Tetragonal CsCuF4 from first principles

The starting structure is a calculated one from the Alexandria database (agm005729520).

How was it computed?
The geometry is from r2SCAN (VASP, 520 eV cutoff) under symmetry constraints. Single-point runs followed with RPA@r2SCAN (VASP). Values from PBEsol (VASP) follow a separate relaxation.

Computing times, on virtual CPUs of a shared Intel Xeon server
Method | k-points | One run
r2SCAN (VASP) | 10×10×6 | 4 min on 2 CPUs
PBEsol (VASP) | 10×10×6 | 2.9 min on 1 CPU
SCAN (VASP) | 10×10×6 | 3.5 min on 4 CPUs
MS-PBEl (VASP) | 10×10×6 | 6.9 min on 1 CPU
RPA@r2SCAN (VASP) | n/a | 2.4 h on 16 CPUs
One run is the wall time to compute the 6-atom cell from scratch, at fixed geometry with those k-points, plus any analysis of its bands, orbitals and charges, which differs between methods. The RPA's time for a cell covers about twenty starts of its program, on the primitive cell and several k-meshes, which count as one run.

A machine-learned potential finds that this structure, once disturbed, distorts and gains at least 25 meV per atom. The RPA's numerical error is about 5 meV per atom in a crystal with a clear gap and 15 in one without, or at times three times that, so it doesn't resolve smaller differences. Optical values are for the mean permittivity over polarisations, from direct transitions, broadened by 0.1 eV or more, and lack excitons, local fields and phonons. They have a k-mesh of their own (22×22×14), which can leave them a few per cent off. Free electrons have Gaussian fillings of 0.2 eV here, and an assumed damping of 0.1 eV. In tests on transparent crystals, the index at 589 nm was typically 11% too high in PBEsol and 6% too high in r2SCAN. In tests on known metals, the reflectance of orange or red light was typically 5 points off, but up to 30 in coloured ones such as copper and gold. A good reflector's index mostly follows from the damping, and can be several times off.

Where are the atoms?
The crystal is tetragonal, P4/mmm (No. 123), with a = 3.897 Å, c = 6.203 Å. Its sites are F 2e (0, 1/2, 1/2), 2h (1/2, 1/2, 0.210); Cu 1d (1/2, 1/2, 1/2); Cs 1a (0, 0, 0).

What is known of its stability?
At 0 K, local-orbital LDA in the program SIESTA finds no imaginary vibration at the zone centre, though the machine-learned potential SevenNet-0 finds a vibration that is very soft or unstable.

What does the calculation predict?
Property | r2SCAN | PBEsol | RPA@r2SCAN
Formation energy (eV/atom) | −2.152 | −1.936 | −1.957
Volume per atom (Å³) | 15.70 | 15.61 | n/a
Reflectance at 589 nm (%) | 6.1 | 6.2 | n/a
Refractive index at 589 nm | 0.87 | 1.02 | n/a

It has no band gap in r2SCAN, and the states at the Fermi level are mainly Cu d and F p. In GPAW, PBEsol gives a reflectance at 589 nm of 3.6% (while in VASP it gives 6.2%). The hybrid HSE06 in the program VASP has no result, as it failed a test of convergence.